Relaxed structures: In5PSb4

In In5PSb4, every In atom was replaced by Al or Ga. Each began in the structure of In5PSb4, and the atoms and the lattice relaxed within its symmetry.

In5PSb4 (R3m), relaxed in r2SCAN:
{"group": "R3m", "cell": {"a": 4.547, "c": 55.73}, "sites": [["In", "3a", 0, 0, 0.0041], ["In", "3a", 0, 0, 0.1999], ["In", "3a", 0, 0, 0.3958], ["In", "3a", 0, 0, 0.6019], ["In", "3a", 0, 0, 0.7979], ["P", "3a", 0, 0, 0.3498], ["Sb", "3a", 0, 0, 0.1491], ["Sb", "3a", 0, 0, 0.5511], ["Sb", "3a", 0, 0, 0.7472], ["Sb", "3a", 0, 0, 0.9531]]}

In5PSb4 (R3m), relaxed in PBEsol:
{"group": "R3m", "cell": {"a": 4.52, "c": 55.426}, "sites": [["In", "3a", 0, 0, 0.0043], ["In", "3a", 0, 0, 0.1999], ["In", "3a", 0, 0, 0.3957], ["In", "3a", 0, 0, 0.602], ["In", "3a", 0, 0, 0.7978], ["P", "3a", 0, 0, 0.3497], ["Sb", "3a", 0, 0, 0.1492], ["Sb", "3a", 0, 0, 0.5512], ["Sb", "3a", 0, 0, 0.7471], ["Sb", "3a", 0, 0, 0.9532]]}

Al5PSb4 (R3m), relaxed in r2SCAN:
{"group": "R3m", "cell": {"a": 4.27, "c": 52.388}, "sites": [["Al", "3a", 0, 0, 0.2023], ["Al", "3a", 0, 0, 0.3979], ["Al", "3a", 0, 0, 0.6046], ["Al", "3a", 0, 0, 0.8001], ["Al", "3a", 0, 0, 0.9957], ["P", "3a", 0, 0, 0.65], ["Sb", "3a", 0, 0, 0.0466], ["Sb", "3a", 0, 0, 0.2531], ["Sb", "3a", 0, 0, 0.4488], ["Sb", "3a", 0, 0, 0.851]]}

Ga5PSb4 (R3m), relaxed in r2SCAN:
{"group": "R3m", "cell": {"a": 4.247, "c": 51.996}, "sites": [["Ga", "3a", 0, 0, 0.0042], ["Ga", "3a", 0, 0, 0.1999], ["Ga", "3a", 0, 0, 0.3957], ["Ga", "3a", 0, 0, 0.602], ["Ga", "3a", 0, 0, 0.7978], ["P", "3a", 0, 0, 0.3503], ["Sb", "3a", 0, 0, 0.149], ["Sb", "3a", 0, 0, 0.5511], ["Sb", "3a", 0, 0, 0.747], ["Sb", "3a", 0, 0, 0.953]]}

Ga5PSb4 (R3m), relaxed in PBEsol:
{"group": "R3m", "cell": {"a": 4.232, "c": 51.825}, "sites": [["Ga", "3a", 0, 0, 0.2022], ["Ga", "3a", 0, 0, 0.398], ["Ga", "3a", 0, 0, 0.6044], ["Ga", "3a", 0, 0, 0.8001], ["Ga", "3a", 0, 0, 0.9957], ["P", "3a", 0, 0, 0.6499], ["Sb", "3a", 0, 0, 0.0469], ["Sb", "3a", 0, 0, 0.253], ["Sb", "3a", 0, 0, 0.4489], ["Sb", "3a", 0, 0, 0.851]]}

Ga5PSb4 (R3m), held on the lattice of In5PSb4, relaxed in r2SCAN:
{"group": "R3m", "cell": {"a": 4.547, "c": 55.731}, "sites": [["Ga", "3a", 0, 0, 0.0042], ["Ga", "3a", 0, 0, 0.1999], ["Ga", "3a", 0, 0, 0.3958], ["Ga", "3a", 0, 0, 0.602], ["Ga", "3a", 0, 0, 0.7978], ["P", "3a", 0, 0, 0.3514], ["Sb", "3a", 0, 0, 0.1487], ["Sb", "3a", 0, 0, 0.5507], ["Sb", "3a", 0, 0, 0.7469], ["Sb", "3a", 0, 0, 0.9527]]}

Ga5PSb4 (R3m), held on the lattice of In5PSb4, relaxed in PBEsol:
{"group": "R3m", "cell": {"a": 4.52, "c": 55.426}, "sites": [["Ga", "3a", 0, 0, 0.0043], ["Ga", "3a", 0, 0, 0.1999], ["Ga", "3a", 0, 0, 0.3958], ["Ga", "3a", 0, 0, 0.602], ["Ga", "3a", 0, 0, 0.7978], ["P", "3a", 0, 0, 0.3513], ["Sb", "3a", 0, 0, 0.1488], ["Sb", "3a", 0, 0, 0.5508], ["Sb", "3a", 0, 0, 0.7469], ["Sb", "3a", 0, 0, 0.9527]]}
